Relaxed structures: BiGaO3

One point defect at a time was put into BiGaO3: Ga vacancy; Ga-on-Bi antisite. The perfect cell has 40 atoms. Its lattice was held, and the atoms relaxed.

BiGaO3 (Pnma), relaxed in r2SCAN:
{"group": "Pnma", "cell": {"a": 5.574, "b": 7.742, "c": 5.408}, "sites": [["Bi", "4c", 0.0472, 0.25, 0.507], ["Ga", "4a", 0, 0, 0], ["O", "4c", 0.0232, 0.75, 0.9137], ["O", "8d", 0.2038, 0.5417, 0.2995]]}

BiGaO3 (Pnma), relaxed in r2SCAN+SOC:
{"group": "Pnma", "cell": {"a": 5.571, "b": 7.758, "c": 5.409}, "sites": [["Bi", "4c", 0.0441, 0.25, 0.5064], ["Ga", "4a", 0, 0, 0], ["O", "4c", 0.0221, 0.75, 0.9137], ["O", "8d", 0.2038, 0.5413, 0.2999]]}

A neutral Ga vacancy in BiGaO3 (Pnma), 40-atom cell, relaxed in r2SCAN:
39
Lattice="-5.5737 0 -5.408 5.5737 0 -5.408 0 -7.7424 5.408" pbc="T T T"
Bi -0.201 -2.048 -8.17
O 1.014 -0.197 -7.125
O 1.069 -3.564 -7.044
O -1.674 -3.162 -6.544
O -1.705 -0.218 -6.45
O 3.771 -0.193 -6.538
O -0.439 -5.547 -5.76
Bi -3.305 -1.549 -5.469
Ga -0.243 -3.688 -5.392
Bi 2.491 -2.158 -5.426
Ga -0.008 -0.01 -5.444
O 0.198 -1.894 -4.838
O 1.8 -4.091 -4.334
O -1.354 -7.152 -3.785
O -1.018 -4.05 -3.641
O 3.041 -1.916 -3.293
O -2.841 -2.016 -3.225
Bi 0.32 -5.948 -2.938
Ga -2.777 -3.962 -2.783
Ga -2.805 -0.088 -2.722
Ga 2.796 -0.006 -2.709
Ga 2.803 -3.804 -2.619
Bi -0.306 -2.029 -2.545
O -3.054 -5.791 -2.152
O 2.755 -5.697 -2.058
O 1.151 -3.473 -1.68
O 1.232 -0.418 -1.743
O -1.691 -3.632 -1.07
O -0.143 -5.819 -0.611
Bi 3.152 -6.224 -0.01
Bi -2.41 -5.726 0.004
Ga 0.247 -4.068 -0.016
O 0.254 -2.242 0.45
O 1.982 -4.559 0.872
O 1.674 -7.377 0.977
O -3.809 -7.419 1.132
O -1.088 -7.428 1.62
O -0.932 -4.269 1.713
Bi 0.151 -5.976 2.906

A neutral Ga vacancy in BiGaO3 (Pnma), 40-atom cell, relaxed in PBEsol:
39
Lattice="-5.5874 0 -5.4003 5.5874 0 -5.4003 0 -7.7271 5.4003" pbc="T T T"
Bi -0.228 -2.032 -8.145
Ga -2.78 -0.002 -8.094
O 1.075 -3.55 -7.054
O 1.005 -0.252 -7.119
O -1.649 -3.172 -6.548
O 3.758 -0.236 -6.505
O -1.703 -0.217 -6.443
O -0.412 -5.565 -5.769
Bi 2.507 -2.113 -5.451
Bi -3.309 -1.599 -5.464
Ga -0.207 -3.697 -5.386
Ga -0.009 -0.011 -5.444
O 0.205 -1.894 -4.82
O 1.765 -4.14 -4.333
O -1.352 -7.147 -3.78
O -1.019 -4.069 -3.643
O 3.049 -1.918 -3.301
O -2.807 -2.003 -3.206
Bi 0.324 -5.895 -2.949
Ga -2.771 -3.941 -2.77
Ga -2.822 -0.076 -2.713
Ga 2.819 -3.809 -2.628
Bi -0.311 -1.968 -2.547
O -3.059 -5.771 -2.128
O 2.736 -5.714 -2.053
O 1.211 -0.383 -1.761
O 1.166 -3.445 -1.671
O -1.682 -3.612 -1.058
O -0.134 -5.81 -0.613
Bi 3.166 -6.189 0.002
Bi -2.41 -5.743 0.041
Ga 0.201 -4.038 -0.026
O 0.213 -2.218 0.47
O 1.965 -4.527 0.889
O 1.682 -7.37 0.968
O -3.807 -7.369 1.129
O -1.076 -7.423 1.635
O -0.992 -4.276 1.702
Bi 0.201 -5.947 2.884

A neutral Ga vacancy in BiGaO3 (Pnma), 40-atom cell, relaxed in r2SCAN+SOC:
39
Lattice="-5.5708 0 -5.4089 5.5708 0 -5.4089 0 -7.7579 5.4089" pbc="T T T"
Bi -0.191 -2.087 -8.178
O 1.015 -0.144 -7.13
O 1.079 -3.575 -7.029
O 3.793 -0.151 -6.559
O -1.674 -3.162 -6.545
O -1.712 -0.202 -6.44
O -0.449 -5.547 -5.737
Bi -3.313 -1.549 -5.476
Ga -0.248 -3.688 -5.387
Bi 2.498 -2.185 -5.414
Ga -0.007 -0.011 -5.44
O 0.202 -1.889 -4.846
O 1.811 -4.059 -4.34
O -1.352 -7.184 -3.792
O -1.022 -4.023 -3.638
O 3.049 -1.923 -3.287
O -2.867 -2.021 -3.218
Bi 0.321 -6.025 -2.943
Ga -2.785 -3.973 -2.79
Ga -2.794 -0.104 -2.729
Ga 2.793 -0.012 -2.715
Ga 2.794 -3.81 -2.616
Bi -0.307 -2.075 -2.546
O -3.039 -5.805 -2.165
O 2.772 -5.686 -2.067
O 1.152 -3.473 -1.67
O 1.244 -0.432 -1.734
O -1.689 -3.65 -1.069
O -0.158 -5.83 -0.599
Bi 3.141 -6.236 -0.019
Bi -2.414 -5.746 -0.034
Ga 0.251 -4.085 -0.008
O 0.25 -2.252 0.442
O 1.989 -4.565 0.862
O 1.67 -7.382 0.986
O -3.818 -7.446 1.136
O -1.1 -7.434 1.609
O -0.898 -4.257 1.733
Bi 0.106 -6.014 2.919

A neutral Ga-on-Bi antisite in BiGaO3 (Pnma), 40-atom cell, relaxed in r2SCAN:
40
Lattice="-5.5737 0 -5.408 5.5737 0 -5.408 0 -7.7424 5.408" pbc="T T T"
Ga 2.701 -0.028 -8.122
Bi -0.242 -1.968 -8.026
O 1.158 -3.578 -7.035
O 1.16 -0.475 -6.992
O -1.661 -3.722 -6.515
O -1.621 -0.382 -6.503
O 3.913 -0.149 -6.515
O -0.001 -5.807 -5.818
Bi 2.488 -2.013 -5.446
Bi -3.086 -1.858 -5.446
Ga -0.009 -0.007 -5.438
Ga 0.017 -7.671 -5.336
Ga 0.017 -3.942 -5.336
O 0.097 -1.972 -4.92
O 1.772 -4.015 -4.422
O -0.884 -7.238 -3.582
O -0.884 -4.375 -3.582
O -2.621 -2.008 -3.183
O 2.953 -1.864 -3.183
Ga -2.722 -7.702 -2.692
Ga -2.722 -3.912 -2.692
Ga 2.701 -3.843 -2.714
Ga 0.036 -5.807 -2.628
Bi -0.242 -1.903 -2.618
O 2.09 -5.807 -2.392
O -2.911 -5.807 -2.233
O 1.16 -3.397 -1.584
O 1.158 -0.293 -1.627
O -1.621 -3.489 -1.095
O -0.162 -5.807 -0.735
Bi 2.924 -5.807 -0.12
Ga -0.009 -3.864 -0.03
Bi -2.52 -5.807 0.131
O 0.097 -1.9 0.488
O -3.801 -7.599 0.987
O 1.644 -7.336 1.067
O 1.644 -4.277 1.067
O -1.176 -7.326 1.563
O -1.176 -4.288 1.563
Bi 0.34 -5.807 2.723

A neutral Ga-on-Bi antisite in BiGaO3 (Pnma), 40-atom cell, relaxed in PBEsol:
40
Lattice="-5.5874 0 -5.4003 5.5874 0 -5.4003 0 -7.7271 5.4003" pbc="T T T"
Ga 2.698 -0.024 -8.119
Bi -0.27 -1.982 -8.013
O 1.152 -3.577 -7.028
O 1.165 -0.484 -6.98
O -1.68 -3.677 -6.489
O -1.626 -0.385 -6.489
O 3.907 -0.187 -6.489
O -0.08 -5.795 -5.846
Bi 2.486 -1.983 -5.459
Bi -3.101 -1.881 -5.459
Ga -0.005 -0.01 -5.431
Ga 0.024 -7.661 -5.329
Ga 0.024 -3.93 -5.329
O 0.102 -1.966 -4.903
O 1.778 -4.042 -4.426
O -0.883 -7.226 -3.576
O -0.883 -4.365 -3.576
O -2.624 -1.998 -3.186
O 2.964 -1.865 -3.186
Ga -2.73 -7.689 -2.691
Ga -2.73 -3.901 -2.691
Ga 2.698 -3.839 -2.719
Ga 0.044 -5.795 -2.621
Bi -0.27 -1.881 -2.613
O 2.105 -5.795 -2.367
O -2.909 -5.795 -2.209
O 1.165 -3.379 -1.58
O 1.152 -0.287 -1.628
O -1.626 -3.479 -1.089
O -0.157 -5.795 -0.724
Bi 2.97 -5.795 -0.118
Ga -0.005 -3.853 -0.03
Bi -2.506 -5.795 0.117
O 0.102 -1.898 0.497
O -3.81 -7.549 0.974
O 1.664 -7.33 1.063
O 1.664 -4.26 1.063
O -1.161 -7.322 1.589
O -1.161 -4.269 1.589
Bi 0.35 -5.795 2.693

A neutral Ga-on-Bi antisite in BiGaO3 (Pnma), 40-atom cell, relaxed in r2SCAN+SOC:
40
Lattice="-5.5708 0 -5.4089 5.5708 0 -5.4089 0 -7.7579 5.4089" pbc="T T T"
Ga 2.715 -0.032 -8.117
Bi -0.212 -1.969 -8.016
O 1.158 -3.594 -7.048
O 1.153 -0.464 -7.004
O -1.642 -3.748 -6.528
O -1.62 -0.38 -6.507
O 3.929 -0.131 -6.528
O 0.071 -5.818 -5.795
Bi 2.493 -2.036 -5.424
Bi -3.078 -1.843 -5.424
Ga -0.016 -0.003 -5.436
Ga 0.002 -7.685 -5.333
Ga 0.002 -3.952 -5.333
O 0.098 -1.974 -4.927
O 1.768 -4 -4.419
O -0.89 -7.247 -3.587
O -0.89 -4.39 -3.587
O -2.632 -2.016 -3.186
O 2.939 -1.863 -3.186
Ga -2.709 -7.716 -2.694
Ga -2.709 -3.921 -2.694
Ga 2.715 -3.847 -2.708
Ga 0.035 -5.818 -2.631
Bi -0.212 -1.91 -2.607
O 2.077 -5.818 -2.411
O -2.92 -5.818 -2.254
O 1.153 -3.415 -1.595
O 1.158 -0.285 -1.639
O -1.62 -3.499 -1.098
O -0.161 -5.818 -0.739
Bi 2.873 -5.818 -0.109
Ga -0.016 -3.876 -0.028
Bi -2.527 -5.818 0.151
O 0.098 -1.905 0.482
O -3.803 -7.637 0.99
O 1.635 -7.35 1.057
O 1.635 -4.287 1.057
O -1.196 -7.335 1.547
O -1.196 -4.302 1.547
Bi 0.341 -5.818 2.767
